Relaxed structures: MgSb2

In MgSb2, every Mg atom was replaced by Li, Ca or Cd. Each began in the structure of MgSb2, and the atoms and the lattice relaxed within its symmetry.

LiSb2 (Cmcm), unstable to distortion according to a learned potential, relaxed in PBEsol (VASP):
{"group": "Cmcm", "cell": {"a": 4.137, "b": 16.267, "c": 4.192}, "sites": [["Li", "4c", 0, 0.4348, 0.75], ["Sb", "4c", 0, 0.0749, 0.75], ["Sb", "4c", 0, 0.2072, 0.25]]}

LiSb2 (P21/m), held on the lattice of MgSb2, relaxed in PBEsol (VASP):
{"group": "P2_1/m", "cell": {"a": 4.58, "b": 4.033, "c": 8.443, "beta": 93.03}, "sites": [["Li", "2e", 0.2015, 0.75, 0.6735], ["Sb", "2e", 0.2678, 0.25, 0.0992], ["Sb", "2e", 0.2997, 0.75, 0.3403]]}
